Relaxed structures: C24H12B2N4S4

Hydrostatic pressure was applied to C24H12B2N4S4. The atoms and the lattice relaxed at each pressure.

C24H12B2N4S4 (P-1), relaxed in r2SCAN+D3(BJ) (our DFT code):
{"group": "P-1", "cell": {"a": 7.81, "b": 8.37, "c": 9.544, "alpha": 70.51, "beta": 72.35, "gamma": 87.52}, "sites": [["B", "2i", 0.4618, 0.9739, 0.9375], ["C", "2i", 0.0214, 0.36, 0.6628], ["C", "2i", 0.0529, 0.548, 0.1089], ["C", "2i", 0.1048, 0.5935, 0.2182], ["C", "2i", 0.1096, 0.9106, 0.7245], ["C", "2i", 0.1321, 0.4505, 0.8871], ["C", "2i", 0.1324, 0.8356, 0.6115], ["C", "2i", 0.1829, 0.4975, 0.9917], ["C", "2i", 0.2523, 0.9202, 0.7815], ["C", "2i", 0.2851, 0.5924, 0.2199], ["C", "2i", 0.2972, 0.7718, 0.5536], ["C", "2i", 0.4175, 0.855, 0.7236], ["C", "2i", 0.4405, 0.782, 0.6081], ["H", "2i", 0.0171, 0.0384, 0.2315], ["H", "2i", 0.0216, 0.8272, 0.5677], ["H", "2i", 0.232, 0.4122, 0.7997], ["H", "2i", 0.3149, 0.7147, 0.4641], ["H", "2i", 0.3229, 0.4961, 0.9875], ["H", "2i", 0.4314, 0.2659, 0.4377], ["N", "2i", 0.124, 0.3233, 0.5639], ["N", "2i", 0.4325, 0.5939, 0.2218], ["S", "2i", 0.2393, 0.0126, 0.9233], ["S", "2i", 0.4134, 0.1297, 0.1951]]}

C24H12B2N4S4 (P-1), relaxed in rVV10 (our DFT code):
{"group": "P-1", "cell": {"a": 7.806, "b": 8.393, "c": 9.496, "alpha": 70.24, "beta": 72.06, "gamma": 86.63}, "sites": [["B", "2i", 0.462, 0.974, 0.9372], ["C", "2i", 0.0229, 0.3557, 0.6609], ["C", "2i", 0.0529, 0.5494, 0.1094], ["C", "2i", 0.1047, 0.5963, 0.2191], ["C", "2i", 0.1062, 0.9098, 0.7246], ["C", "2i", 0.1295, 0.834, 0.6106], ["C", "2i", 0.1332, 0.4478, 0.8867], ["C", "2i", 0.184, 0.4962, 0.9919], ["C", "2i", 0.2503, 0.9195, 0.7811], ["C", "2i", 0.286, 0.594, 0.2212], ["C", "2i", 0.2964, 0.7697, 0.5512], ["C", "2i", 0.4175, 0.8538, 0.7218], ["C", "2i", 0.4412, 0.7801, 0.6052], ["H", "2i", 0.0175, 0.8254, 0.5673], ["H", "2i", 0.0224, 0.0388, 0.2303], ["H", "2i", 0.2346, 0.4073, 0.7994], ["H", "2i", 0.3149, 0.7119, 0.461], ["H", "2i", 0.3251, 0.4931, 0.9876], ["H", "2i", 0.429, 0.2681, 0.4418], ["N", "2i", 0.1262, 0.318, 0.5602], ["N", "2i", 0.4343, 0.5952, 0.2241], ["S", "2i", 0.2366, 0.0134, 0.9242], ["S", "2i", 0.4109, 0.1306, 0.1973]]}

C24H12B2N4S4 (P-1), relaxed in PBEsol+D3(BJ) (VASP):
{"group": "P-1", "cell": {"a": 7.698, "b": 8.255, "c": 9.36, "alpha": 69.15, "beta": 72.33, "gamma": 85.81}, "sites": [["B", "2i", 0.4608, 0.974, 0.9371], ["C", "2i", 0.0256, 0.3535, 0.6603], ["C", "2i", 0.0529, 0.5518, 0.1086], ["C", "2i", 0.0972, 0.907, 0.7295], ["C", "2i", 0.1045, 0.6006, 0.2187], ["C", "2i", 0.1199, 0.8305, 0.6153], ["C", "2i", 0.1352, 0.4478, 0.8862], ["C", "2i", 0.1862, 0.4988, 0.991], ["C", "2i", 0.2442, 0.9179, 0.7847], ["C", "2i", 0.2873, 0.5992, 0.2207], ["C", "2i", 0.2893, 0.7673, 0.5535], ["C", "2i", 0.4143, 0.8532, 0.7229], ["C", "2i", 0.4374, 0.7794, 0.6056], ["H", "2i", 0.0047, 0.8206, 0.5727], ["H", "2i", 0.0342, 0.0417, 0.2234], ["H", "2i", 0.239, 0.4063, 0.798], ["H", "2i", 0.3075, 0.7086, 0.4623], ["H", "2i", 0.33, 0.4973, 0.9865], ["H", "2i", 0.4296, 0.2679, 0.4439], ["N", "2i", 0.1318, 0.3172, 0.558], ["N", "2i", 0.4379, 0.6007, 0.2237], ["S", "2i", 0.2322, 0.0117, 0.9267], ["S", "2i", 0.4118, 0.1292, 0.1991]]}

C24H12B2N4S4 (P-1), relaxed in vdW-DF3-opt1 (Quantum ESPRESSO):
{"group": "P-1", "cell": {"a": 7.763, "b": 8.29, "c": 9.405, "alpha": 69.25, "beta": 72.08, "gamma": 86.59}, "sites": [["B", "2i", 0.4617, 0.9741, 0.937], ["C", "2i", 0.0226, 0.3545, 0.6612], ["C", "2i", 0.0536, 0.551, 0.1084], ["C", "2i", 0.1021, 0.9072, 0.7278], ["C", "2i", 0.1058, 0.5989, 0.2181], ["C", "2i", 0.1247, 0.8309, 0.6139], ["C", "2i", 0.1336, 0.4482, 0.8859], ["C", "2i", 0.1852, 0.4985, 0.9904], ["C", "2i", 0.2477, 0.918, 0.7832], ["C", "2i", 0.2875, 0.5966, 0.2201], ["C", "2i", 0.2925, 0.7678, 0.5529], ["C", "2i", 0.416, 0.8536, 0.7223], ["C", "2i", 0.4391, 0.78, 0.6052], ["H", "2i", 0.0104, 0.821, 0.5712], ["H", "2i", 0.0281, 0.0415, 0.2256], ["H", "2i", 0.2359, 0.4072, 0.7972], ["H", "2i", 0.3105, 0.7089, 0.4619], ["H", "2i", 0.3284, 0.4971, 0.9852], ["H", "2i", 0.4291, 0.2673, 0.4438], ["N", "2i", 0.1276, 0.3176, 0.5595], ["N", "2i", 0.437, 0.5975, 0.2234], ["S", "2i", 0.2352, 0.0121, 0.9258], ["S", "2i", 0.4112, 0.1293, 0.1986]]}

C24H12B2N4S4 (P-1), relaxed in r2SCAN+D4 (our DFT code):
{"group": "P-1", "cell": {"a": 7.83, "b": 8.408, "c": 9.565, "alpha": 70.72, "beta": 72.41, "gamma": 87.6}, "sites": [["B", "2i", 0.4618, 0.9738, 0.9377], ["C", "2i", 0.021, 0.3605, 0.6633], ["C", "2i", 0.0528, 0.5478, 0.1088], ["C", "2i", 0.1047, 0.5931, 0.218], ["C", "2i", 0.1107, 0.9106, 0.7247], ["C", "2i", 0.1317, 0.4508, 0.8872], ["C", "2i", 0.1335, 0.8358, 0.6118], ["C", "2i", 0.1824, 0.4976, 0.9918], ["C", "2i", 0.2528, 0.92, 0.7817], ["C", "2i", 0.2846, 0.5921, 0.2195], ["C", "2i", 0.2977, 0.7722, 0.5542], ["C", "2i", 0.4175, 0.855, 0.7242], ["C", "2i", 0.4404, 0.7821, 0.6089], ["H", "2i", 0.0156, 0.0385, 0.2316], ["H", "2i", 0.0231, 0.8276, 0.5678], ["H", "2i", 0.2313, 0.4127, 0.8], ["H", "2i", 0.3153, 0.7151, 0.4649], ["H", "2i", 0.322, 0.4963, 0.9876], ["H", "2i", 0.4319, 0.2658, 0.4366], ["N", "2i", 0.123, 0.3238, 0.5646], ["N", "2i", 0.4317, 0.5935, 0.2212], ["S", "2i", 0.2398, 0.0122, 0.9234], ["S", "2i", 0.4139, 0.1296, 0.1946]]}

C24H12B2N4S4 (P-1), relaxed in HSE06+D3(BJ) (our DFT code):
{"group": "P-1", "cell": {"a": 7.799, "b": 8.419, "c": 9.54, "alpha": 71.07, "beta": 72.31, "gamma": 87.55}, "sites": [["B", "2i", 0.4615, 0.9732, 0.9376], ["C", "2i", 0.0234, 0.3593, 0.663], ["C", "2i", 0.0522, 0.5477, 0.1096], ["C", "2i", 0.1032, 0.5932, 0.2181], ["C", "2i", 0.1109, 0.9086, 0.7251], ["C", "2i", 0.1329, 0.4497, 0.8878], ["C", "2i", 0.1346, 0.8349, 0.6112], ["C", "2i", 0.1827, 0.4961, 0.9927], ["C", "2i", 0.2531, 0.9186, 0.7821], ["C", "2i", 0.2842, 0.5931, 0.2195], ["C", "2i", 0.2997, 0.7724, 0.5528], ["C", "2i", 0.4185, 0.8548, 0.7239], ["C", "2i", 0.4422, 0.7825, 0.6078], ["H", "2i", 0.0166, 0.0416, 0.2303], ["H", "2i", 0.0241, 0.8266, 0.567], ["H", "2i", 0.2332, 0.4103, 0.8011], ["H", "2i", 0.3184, 0.7161, 0.4625], ["H", "2i", 0.3224, 0.4934, 0.9895], ["H", "2i", 0.4291, 0.2645, 0.4385], ["N", "2i", 0.1249, 0.3218, 0.5647], ["N", "2i", 0.4309, 0.5956, 0.2214], ["S", "2i", 0.2391, 0.0101, 0.9245], ["S", "2i", 0.4129, 0.129, 0.1953]]}

C24H12B2N4S4 (P-1), relaxed in LDA (CP2K):
{"group": "P-1", "cell": {"a": 7.674, "b": 8.232, "c": 9.252, "alpha": 68.73, "beta": 71.6, "gamma": 85.98}, "sites": [["B", "2i", 0.4617, 0.9736, 0.9369], ["C", "2i", 0.0222, 0.3522, 0.6597], ["C", "2i", 0.0536, 0.5514, 0.1086], ["C", "2i", 0.1011, 0.9048, 0.7285], ["C", "2i", 0.1063, 0.5998, 0.2186], ["C", "2i", 0.1252, 0.8284, 0.6137], ["C", "2i", 0.1345, 0.4474, 0.8847], ["C", "2i", 0.1861, 0.4981, 0.9894], ["C", "2i", 0.2471, 0.9162, 0.7839], ["C", "2i", 0.2888, 0.5954, 0.2199], ["C", "2i", 0.2952, 0.766, 0.5514], ["C", "2i", 0.4176, 0.8524, 0.7216], ["C", "2i", 0.4424, 0.7789, 0.6034], ["H", "2i", 0.0104, 0.8175, 0.5711], ["H", "2i", 0.031, 0.0446, 0.2236], ["H", "2i", 0.2388, 0.4054, 0.7954], ["H", "2i", 0.3147, 0.7075, 0.4591], ["H", "2i", 0.3308, 0.4959, 0.983], ["H", "2i", 0.4232, 0.2672, 0.4468], ["N", "2i", 0.1263, 0.3138, 0.5562], ["N", "2i", 0.4397, 0.5944, 0.2224], ["S", "2i", 0.233, 0.0106, 0.9269], ["S", "2i", 0.4091, 0.1294, 0.2002]]}

C24H12B2N4S4 (P-1), at 0.5 GPa, relaxed in r2SCAN+D3(BJ) (our DFT code):
{"group": "P-1", "cell": {"a": 7.733, "b": 8.239, "c": 9.436, "alpha": 69.89, "beta": 72.39, "gamma": 86.89}, "sites": [["B", "2i", 0.4615, 0.9743, 0.9367], ["C", "2i", 0.0237, 0.3583, 0.6604], ["C", "2i", 0.0532, 0.5492, 0.1093], ["C", "2i", 0.1023, 0.9118, 0.725], ["C", "2i", 0.1049, 0.5957, 0.2195], ["C", "2i", 0.1238, 0.8352, 0.6118], ["C", "2i", 0.1338, 0.4499, 0.886], ["C", "2i", 0.1849, 0.4983, 0.9911], ["C", "2i", 0.2476, 0.9212, 0.781], ["C", "2i", 0.2867, 0.5949, 0.2216], ["C", "2i", 0.2902, 0.7703, 0.5522], ["C", "2i", 0.4145, 0.8547, 0.7217], ["C", "2i", 0.4364, 0.7807, 0.6054], ["H", "2i", 0.0107, 0.8265, 0.5691], ["H", "2i", 0.0256, 0.0361, 0.23], ["H", "2i", 0.2348, 0.4112, 0.7978], ["H", "2i", 0.3071, 0.7119, 0.4625], ["H", "2i", 0.3264, 0.4975, 0.9866], ["H", "2i", 0.4343, 0.2678, 0.4418], ["N", "2i", 0.1288, 0.3223, 0.5605], ["N", "2i", 0.4352, 0.5969, 0.2243], ["S", "2i", 0.2363, 0.0152, 0.9232], ["S", "2i", 0.4133, 0.1308, 0.1975]]}

C24H12B2N4S4 (P-1), at 0.5 GPa, relaxed in rVV10 (our DFT code):
{"group": "P-1", "cell": {"a": 7.739, "b": 8.283, "c": 9.397, "alpha": 69.56, "beta": 72.23, "gamma": 86.03}, "sites": [["B", "2i", 0.4617, 0.9744, 0.9365], ["C", "2i", 0.0249, 0.3542, 0.6591], ["C", "2i", 0.0532, 0.5505, 0.1096], ["C", "2i", 0.0995, 0.9102, 0.7253], ["C", "2i", 0.1049, 0.5985, 0.22], ["C", "2i", 0.1215, 0.833, 0.6114], ["C", "2i", 0.1346, 0.4472, 0.8862], ["C", "2i", 0.1857, 0.4968, 0.9916], ["C", "2i", 0.246, 0.92, 0.7809], ["C", "2i", 0.2874, 0.5965, 0.2227], ["C", "2i", 0.2898, 0.7679, 0.5506], ["C", "2i", 0.4148, 0.8535, 0.7203], ["C", "2i", 0.4373, 0.779, 0.6033], ["H", "2i", 0.0074, 0.8239, 0.5691], ["H", "2i", 0.0301, 0.0376, 0.2288], ["H", "2i", 0.2368, 0.4061, 0.7984], ["H", "2i", 0.3073, 0.7088, 0.4605], ["H", "2i", 0.328, 0.4941, 0.9873], ["H", "2i", 0.4319, 0.2698, 0.4449], ["N", "2i", 0.1305, 0.3175, 0.5576], ["N", "2i", 0.4366, 0.5981, 0.2265], ["S", "2i", 0.2339, 0.0151, 0.9243], ["S", "2i", 0.4108, 0.1311, 0.1995]]}

C24H12B2N4S4 (P-1), at 0.5 GPa, relaxed in vdW-DF3-opt1 (Quantum ESPRESSO):
{"group": "P-1", "cell": {"a": 7.689, "b": 8.15, "c": 9.34, "alpha": 68.73, "beta": 72.37, "gamma": 85.8}, "sites": [["B", "2i", 0.4613, 0.9746, 0.9364], ["C", "2i", 0.0257, 0.3539, 0.6592], ["C", "2i", 0.0535, 0.5519, 0.1088], ["C", "2i", 0.0947, 0.9083, 0.7288], ["C", "2i", 0.1053, 0.6005, 0.2194], ["C", "2i", 0.116, 0.8306, 0.6148], ["C", "2i", 0.1353, 0.4483, 0.8852], ["C", "2i", 0.187, 0.4996, 0.9901], ["C", "2i", 0.2429, 0.9191, 0.7832], ["C", "2i", 0.2856, 0.767, 0.5522], ["C", "2i", 0.2884, 0.5992, 0.2219], ["C", "2i", 0.4129, 0.8538, 0.7208], ["C", "2i", 0.435, 0.7796, 0.6031], ["H", "2i", 0.0004, 0.1796, 0.4269], ["H", "2i", 0.0368, 0.0394, 0.2239], ["H", "2i", 0.2389, 0.4075, 0.7958], ["H", "2i", 0.3028, 0.707, 0.4611], ["H", "2i", 0.3315, 0.4991, 0.985], ["H", "2i", 0.4319, 0.268, 0.4472], ["N", "2i", 0.1334, 0.3182, 0.5569], ["N", "2i", 0.439, 0.6015, 0.2255], ["S", "2i", 0.2318, 0.0143, 0.926], ["S", "2i", 0.4111, 0.1298, 0.2007]]}

C24H12B2N4S4 (P-1), at 0.5 GPa, relaxed in r2SCAN+D4 (our DFT code):
{"group": "P-1", "cell": {"a": 7.746, "b": 8.266, "c": 9.453, "alpha": 70.02, "beta": 72.5, "gamma": 86.84}, "sites": [["B", "2i", 0.4613, 0.9743, 0.9369], ["C", "2i", 0.0237, 0.3587, 0.6608], ["C", "2i", 0.053, 0.5491, 0.1092], ["C", "2i", 0.103, 0.9117, 0.7252], ["C", "2i", 0.1046, 0.5955, 0.2193], ["C", "2i", 0.1245, 0.8353, 0.612], ["C", "2i", 0.1335, 0.4501, 0.8863], ["C", "2i", 0.1845, 0.4985, 0.9913], ["C", "2i", 0.2479, 0.9211, 0.7812], ["C", "2i", 0.2861, 0.5949, 0.2213], ["C", "2i", 0.2905, 0.7705, 0.5528], ["C", "2i", 0.4144, 0.8548, 0.7222], ["C", "2i", 0.4363, 0.7809, 0.6062], ["H", "2i", 0.0117, 0.8267, 0.5692], ["H", "2i", 0.0248, 0.0363, 0.23], ["H", "2i", 0.2344, 0.4116, 0.7982], ["H", "2i", 0.3074, 0.7123, 0.4632], ["H", "2i", 0.3256, 0.4978, 0.9869], ["H", "2i", 0.4346, 0.2678, 0.4407], ["N", "2i", 0.1286, 0.3228, 0.5611], ["N", "2i", 0.4344, 0.5971, 0.2237], ["S", "2i", 0.2365, 0.0148, 0.9233], ["S", "2i", 0.4137, 0.1307, 0.197]]}

C24H12B2N4S4 (P-1), at 0.5 GPa, relaxed in HSE06+D3(BJ) (our DFT code):
{"group": "P-1", "cell": {"a": 7.717, "b": 8.26, "c": 9.449, "alpha": 70.45, "beta": 72.39, "gamma": 86.96}, "sites": [["B", "2i", 0.461, 0.9737, 0.9369], ["C", "2i", 0.0261, 0.3585, 0.6603], ["C", "2i", 0.0523, 0.5486, 0.1101], ["C", "2i", 0.103, 0.9106, 0.7256], ["C", "2i", 0.1031, 0.5949, 0.2196], ["C", "2i", 0.1253, 0.8355, 0.6115], ["C", "2i", 0.1347, 0.4495, 0.8867], ["C", "2i", 0.1848, 0.4969, 0.9922], ["C", "2i", 0.248, 0.9203, 0.7817], ["C", "2i", 0.2856, 0.5954, 0.2213], ["C", "2i", 0.2921, 0.7717, 0.5515], ["C", "2i", 0.4149, 0.855, 0.7221], ["C", "2i", 0.4375, 0.7818, 0.6054], ["H", "2i", 0.0124, 0.8271, 0.5683], ["H", "2i", 0.0256, 0.0382, 0.2288], ["H", "2i", 0.2364, 0.4102, 0.7991], ["H", "2i", 0.3099, 0.7144, 0.4609], ["H", "2i", 0.326, 0.4949, 0.9889], ["H", "2i", 0.4327, 0.2663, 0.4421], ["N", "2i", 0.1301, 0.3219, 0.561], ["N", "2i", 0.4336, 0.5987, 0.2236], ["S", "2i", 0.2358, 0.0132, 0.9246], ["S", "2i", 0.4133, 0.1303, 0.1973]]}

C24H12B2N4S4 (P-1), at 1 GPa, relaxed in r2SCAN+D3(BJ) (our DFT code):
{"group": "P-1", "cell": {"a": 7.67, "b": 8.136, "c": 9.356, "alpha": 69.39, "beta": 72.53, "gamma": 86.31}, "sites": [["B", "2i", 0.4611, 0.9747, 0.9361], ["C", "2i", 0.0258, 0.3571, 0.6586], ["C", "2i", 0.0534, 0.5502, 0.1096], ["C", "2i", 0.0956, 0.9121, 0.7262], ["C", "2i", 0.1049, 0.5975, 0.2205], ["C", "2i", 0.1158, 0.8342, 0.6129], ["C", "2i", 0.1351, 0.4496, 0.8853], ["C", "2i", 0.1866, 0.499, 0.9908], ["C", "2i", 0.2434, 0.9217, 0.7811], ["C", "2i", 0.2836, 0.7688, 0.5517], ["C", "2i", 0.2878, 0.5972, 0.223], ["C", "2i", 0.4116, 0.8545, 0.7204], ["C", "2i", 0.4324, 0.7798, 0.6036], ["H", "2i", 0.0008, 0.8251, 0.5713], ["H", "2i", 0.0333, 0.035, 0.2279], ["H", "2i", 0.237, 0.4106, 0.7965], ["H", "2i", 0.2997, 0.7095, 0.462], ["H", "2i", 0.3291, 0.4988, 0.9861], ["H", "2i", 0.4372, 0.2691, 0.445], ["N", "2i", 0.1333, 0.3219, 0.5581], ["N", "2i", 0.4372, 0.5999, 0.2263], ["S", "2i", 0.2335, 0.0167, 0.9235], ["S", "2i", 0.4134, 0.1315, 0.1995]]}

C24H12B2N4S4 (P-1), at 1 GPa, relaxed in rVV10 (our DFT code):
{"group": "P-1", "cell": {"a": 7.679, "b": 8.174, "c": 9.344, "alpha": 69.16, "beta": 72.37, "gamma": 85.65}, "sites": [["B", "2i", 0.4614, 0.9748, 0.936], ["C", "2i", 0.0269, 0.354, 0.6575], ["C", "2i", 0.0534, 0.5513, 0.1099], ["C", "2i", 0.0934, 0.9111, 0.7264], ["C", "2i", 0.1048, 0.5997, 0.2209], ["C", "2i", 0.1142, 0.8327, 0.6126], ["C", "2i", 0.1358, 0.4473, 0.8856], ["C", "2i", 0.1872, 0.4978, 0.9912], ["C", "2i", 0.2422, 0.921, 0.7809], ["C", "2i", 0.2837, 0.7672, 0.5504], ["C", "2i", 0.2884, 0.5982, 0.224], ["C", "2i", 0.4121, 0.8538, 0.7191], ["C", "2i", 0.4335, 0.7787, 0.6017], ["H", "2i", 0.0017, 0.1769, 0.4285], ["H", "2i", 0.037, 0.036, 0.2269], ["H", "2i", 0.2389, 0.4064, 0.7972], ["H", "2i", 0.3004, 0.7072, 0.4604], ["H", "2i", 0.3306, 0.496, 0.9867], ["H", "2i", 0.4348, 0.2703, 0.4476], ["N", "2i", 0.1348, 0.3182, 0.5556], ["N", "2i", 0.4385, 0.6006, 0.2284], ["S", "2i", 0.2315, 0.0169, 0.9244], ["S", "2i", 0.411, 0.1315, 0.2012]]}

C24H12B2N4S4 (P-1), at 1 GPa, relaxed in vdW-DF3-opt1 (Quantum ESPRESSO):
{"group": "P-1", "cell": {"a": 7.636, "b": 8.058, "c": 9.271, "alpha": 68.3, "beta": 72.46, "gamma": 85.42}, "sites": [["B", "2i", 0.4611, 0.975, 0.9358], ["C", "2i", 0.027, 0.3533, 0.6575], ["C", "2i", 0.0538, 0.5525, 0.109], ["C", "2i", 0.0894, 0.9091, 0.7293], ["C", "2i", 0.1056, 0.6019, 0.2203], ["C", "2i", 0.1095, 0.8303, 0.6154], ["C", "2i", 0.1363, 0.4481, 0.8845], ["C", "2i", 0.1884, 0.5002, 0.9897], ["C", "2i", 0.2395, 0.9198, 0.783], ["C", "2i", 0.2801, 0.7661, 0.5515], ["C", "2i", 0.2897, 0.6007, 0.223], ["C", "2i", 0.4106, 0.8539, 0.7194], ["C", "2i", 0.4316, 0.7792, 0.6012], ["H", "2i", 0.0085, 0.1802, 0.4254], ["H", "2i", 0.0428, 0.0377, 0.2226], ["H", "2i", 0.2405, 0.4073, 0.7944], ["H", "2i", 0.2965, 0.7053, 0.4603], ["H", "2i", 0.3338, 0.5001, 0.9843], ["H", "2i", 0.4345, 0.2689, 0.4502], ["N", "2i", 0.1369, 0.3183, 0.5548], ["N", "2i", 0.4411, 0.6033, 0.227], ["S", "2i", 0.2298, 0.016, 0.9259], ["S", "2i", 0.4112, 0.1304, 0.2024]]}

C24H12B2N4S4 (P-1), at 1 GPa, relaxed in r2SCAN+D4 (our DFT code):
{"group": "P-1", "cell": {"a": 7.682, "b": 8.158, "c": 9.369, "alpha": 69.48, "beta": 72.64, "gamma": 86.23}, "sites": [["B", "2i", 0.461, 0.9746, 0.9363], ["C", "2i", 0.0258, 0.3574, 0.6589], ["C", "2i", 0.0531, 0.5502, 0.1095], ["C", "2i", 0.0962, 0.912, 0.7263], ["C", "2i", 0.1046, 0.5974, 0.2203], ["C", "2i", 0.1165, 0.8344, 0.6131], ["C", "2i", 0.1349, 0.4497, 0.8856], ["C", "2i", 0.1861, 0.4992, 0.991], ["C", "2i", 0.2437, 0.9216, 0.7813], ["C", "2i", 0.284, 0.7691, 0.5523], ["C", "2i", 0.2873, 0.5972, 0.2227], ["C", "2i", 0.4116, 0.8546, 0.7208], ["C", "2i", 0.4325, 0.78, 0.6042], ["H", "2i", 0.0017, 0.8253, 0.5714], ["H", "2i", 0.0325, 0.0351, 0.228], ["H", "2i", 0.2367, 0.4109, 0.797], ["H", "2i", 0.3001, 0.7097, 0.4627], ["H", "2i", 0.3284, 0.4991, 0.9864], ["H", "2i", 0.4374, 0.2689, 0.444], ["N", "2i", 0.133, 0.3223, 0.5586], ["N", "2i", 0.4366, 0.6, 0.2257], ["S", "2i", 0.2336, 0.0164, 0.9236], ["S", "2i", 0.4137, 0.1313, 0.1991]]}

C24H12B2N4S4 (P-1), at 1 GPa, relaxed in HSE06+D3(BJ) (our DFT code):
{"group": "P-1", "cell": {"a": 7.656, "b": 8.151, "c": 9.359, "alpha": 69.75, "beta": 72.57, "gamma": 86.18}, "sites": [["B", "2i", 0.4607, 0.9739, 0.9364], ["C", "2i", 0.0283, 0.3572, 0.6585], ["C", "2i", 0.0524, 0.5497, 0.1104], ["C", "2i", 0.0968, 0.9101, 0.7269], ["C", "2i", 0.1029, 0.5967, 0.2206], ["C", "2i", 0.1182, 0.8338, 0.6126], ["C", "2i", 0.1362, 0.4491, 0.8861], ["C", "2i", 0.1864, 0.4977, 0.9919], ["C", "2i", 0.2441, 0.9202, 0.782], ["C", "2i", 0.2865, 0.5979, 0.2227], ["C", "2i", 0.2865, 0.7697, 0.5511], ["C", "2i", 0.4126, 0.8543, 0.7209], ["C", "2i", 0.4344, 0.7804, 0.6037], ["H", "2i", 0.0035, 0.8249, 0.5704], ["H", "2i", 0.033, 0.0382, 0.2266], ["H", "2i", 0.2388, 0.4092, 0.798], ["H", "2i", 0.3038, 0.7114, 0.4604], ["H", "2i", 0.3287, 0.4961, 0.9885], ["H", "2i", 0.4346, 0.2678, 0.4451], ["N", "2i", 0.1344, 0.3213, 0.5585], ["N", "2i", 0.4354, 0.6021, 0.2254], ["S", "2i", 0.233, 0.0143, 0.925], ["S", "2i", 0.4129, 0.1309, 0.1993]]}

C24H12B2N4S4 (P-1), at 1.5 GPa, relaxed in r2SCAN+D3(BJ) (our DFT code):
{"group": "P-1", "cell": {"a": 7.622, "b": 8.037, "c": 9.302, "alpha": 69.04, "beta": 72.63, "gamma": 85.77}, "sites": [["B", "2i", 0.461, 0.975, 0.9356], ["C", "2i", 0.0275, 0.3564, 0.6572], ["C", "2i", 0.0535, 0.551, 0.1097], ["C", "2i", 0.091, 0.9122, 0.7271], ["C", "2i", 0.1049, 0.599, 0.2212], ["C", "2i", 0.1104, 0.8333, 0.6137], ["C", "2i", 0.1361, 0.4494, 0.8846], ["C", "2i", 0.1879, 0.4998, 0.9903], ["C", "2i", 0.2405, 0.9221, 0.7811], ["C", "2i", 0.2795, 0.7676, 0.5512], ["C", "2i", 0.2888, 0.599, 0.2237], ["C", "2i", 0.41, 0.8544, 0.7191], ["C", "2i", 0.4302, 0.7792, 0.6018], ["H", "2i", 0.0061, 0.1764, 0.4269], ["H", "2i", 0.0389, 0.0342, 0.2262], ["H", "2i", 0.2387, 0.4105, 0.7952], ["H", "2i", 0.2951, 0.7074, 0.4614], ["H", "2i", 0.3313, 0.5002, 0.9852], ["H", "2i", 0.4385, 0.2697, 0.4479], ["N", "2i", 0.1369, 0.3221, 0.5561], ["N", "2i", 0.439, 0.6023, 0.2271], ["S", "2i", 0.2314, 0.018, 0.9238], ["S", "2i", 0.4129, 0.1318, 0.2013]]}

C24H12B2N4S4 (P-1), at 1.5 GPa, relaxed in rVV10 (our DFT code):
{"group": "P-1", "cell": {"a": 7.643, "b": 8.105, "c": 9.28, "alpha": 68.76, "beta": 72.28, "gamma": 85.34}, "sites": [["B", "2i", 0.4615, 0.975, 0.9355], ["C", "2i", 0.0273, 0.353, 0.6564], ["C", "2i", 0.0538, 0.5517, 0.11], ["C", "2i", 0.0905, 0.9112, 0.7268], ["C", "2i", 0.1055, 0.6008, 0.2213], ["C", "2i", 0.1107, 0.8321, 0.6127], ["C", "2i", 0.1364, 0.4469, 0.8847], ["C", "2i", 0.1884, 0.4979, 0.9905], ["C", "2i", 0.2405, 0.9211, 0.7807], ["C", "2i", 0.281, 0.7662, 0.5495], ["C", "2i", 0.2898, 0.5992, 0.2244], ["C", "2i", 0.4113, 0.8534, 0.7179], ["C", "2i", 0.4323, 0.778, 0.6], ["H", "2i", 0.0063, 0.1777, 0.4278], ["H", "2i", 0.0406, 0.0352, 0.226], ["H", "2i", 0.2399, 0.4059, 0.7955], ["H", "2i", 0.2974, 0.7056, 0.4592], ["H", "2i", 0.3325, 0.4963, 0.9856], ["H", "2i", 0.4354, 0.2712, 0.4504], ["N", "2i", 0.1366, 0.3173, 0.554], ["N", "2i", 0.4404, 0.6021, 0.229], ["S", "2i", 0.2303, 0.0179, 0.9244], ["S", "2i", 0.4104, 0.1321, 0.2026]]}

C24H12B2N4S4 (P-1), at 1.5 GPa, relaxed in vdW-DF3-opt1 (Quantum ESPRESSO):
{"group": "P-1", "cell": {"a": 7.587, "b": 7.999, "c": 9.201, "alpha": 67.8, "beta": 72.59, "gamma": 85.06}, "sites": [["B", "2i", 0.4609, 0.9754, 0.9351], ["C", "2i", 0.0282, 0.3522, 0.6566], ["C", "2i", 0.0542, 0.5534, 0.1091], ["C", "2i", 0.0843, 0.9093, 0.7303], ["C", "2i", 0.1032, 0.8293, 0.6167], ["C", "2i", 0.106, 0.6035, 0.2207], ["C", "2i", 0.137, 0.4475, 0.8843], ["C", "2i", 0.1897, 0.5005, 0.9895], ["C", "2i", 0.2364, 0.9202, 0.783], ["C", "2i", 0.2747, 0.7648, 0.5517], ["C", "2i", 0.2909, 0.6025, 0.224], ["C", "2i", 0.4084, 0.8539, 0.7183], ["C", "2i", 0.4283, 0.7786, 0.6], ["H", "2i", 0.0165, 0.1821, 0.4229], ["H", "2i", 0.0485, 0.0368, 0.2212], ["H", "2i", 0.2417, 0.4061, 0.7939], ["H", "2i", 0.2902, 0.7029, 0.4608], ["H", "2i", 0.3361, 0.5008, 0.984], ["H", "2i", 0.437, 0.2694, 0.4525], ["N", "2i", 0.1398, 0.318, 0.5534], ["N", "2i", 0.4429, 0.6058, 0.2288], ["S", "2i", 0.2278, 0.0172, 0.9258], ["S", "2i", 0.4113, 0.1304, 0.2041]]}
